Trigonal CaNiCr3O8 from first principles

The starting structure is that of CaNi4O8 (R-3m), with the Ni on one of its sites replaced by Cr.

VASP relaxed the atoms and the lattice in PBE+U, with PBE PAW potentials (O, Ca_pv, Cr_pv, Ni_pv), a 520 eV cutoff, Gaussian smearing of 0.05 eV, U = 3.7 eV on Cr d, U = 6.2 eV on Ni d and 5×5×5 k-points along the computed cell's own vectors. r2SCAN was run once at that geometry, with no U, from the same starting spins. Its potential for Cr has the 3p shell in the core. The spins are collinear and spin–orbit coupling is left out, so no moment has an orbital part. An atom's moment is the part within a sphere round it, so the atoms' moments needn't add up to the cell's. In a test, such moments on V to Ni lay typically 0.2 to 0.4 μB from measured ordered moments. In a test, a search of spin orders like the one below ended with antiparallel spins for three in four known antiferromagnets, and with parallel ones for seven in eight ferromagnets.

Computing times, on virtual CPUs of a shared Intel Xeon server
Method | k-points | Work | Runs | Total CPU time
PBE+U (VASP) | 5×5×5 | 1 cell of 13 atoms, relaxed | 12 | 11 h
r2SCAN (VASP) | 5×5×5 | 1 cell of 13 atoms, fixed geometry | 1 | 19 min
A total includes any relaxation, mostly from another method's geometry, and further runs for band edges, spin states, other properties or references, whose cells and meshes can differ.

The PBE+U formation energy is against the pure elements, each relaxed by the same method but with no U on Cr or Ni. It includes the fitted corrections of Wang et al. (2021) that the Materials Project uses: −0.687 eV for each O, −1.999 eV for each Cr and −2.541 eV for each Ni. In a test on known compounds, such values lay typically 0.05 eV per atom from measured enthalpies, and over 0.18 in one case of ten. It doesn't show whether the crystal is stable against other compounds.

The crystal is trigonal, R-3m (No. 166, hexagonal axes), with a = 5.876 Å, c = 16.914 Å. These and the sites are of the conventional cell, and the computed one has 13 atoms.

Element | Site | Position | Spin moment in PBE+U (μB) | Spin moment in r2SCAN (μB)
O | 6c | 0, 0, 0.2732 | −0.02 | −0.10
O | 18h | 0.1773, 0.3546, 0.0605 | −0.05 | −0.04
Ca | 3b | 0, 0, 1/2 | 0.01 | 0.01
Cr | 9e | 0, 1/2, 0 | 2.17 | 2.28
Ni | 3a | 0, 0, 0 | 1.75 | 1.45

Net spin moment of the 13-atom cell: PBE+U gives 8.00 μB, r2SCAN gives 8.00 μB
Formation energy: PBE+U gives −2.093 eV/atom
Volume: PBE+U gives 12.97 Å³ per atom

In PBE+U the state given has parallel spins, and a gap at the computed k-points. Its spins started with sizes of 4 μB on Cr and 3 μB on Ni. The crystal was first relaxed from a start with parallel spins, and two other patterns of signs were then tried at that geometry. The first state is the one given. The nearest other had antiparallel spins that cancel, and lay 23 meV per atom of Cr or Ni above it. An order that wasn't tried may lie lower. The relaxation kept the symmetry of the atoms and their starting spins. Any distortions of under 0.02 Å were then averaged out.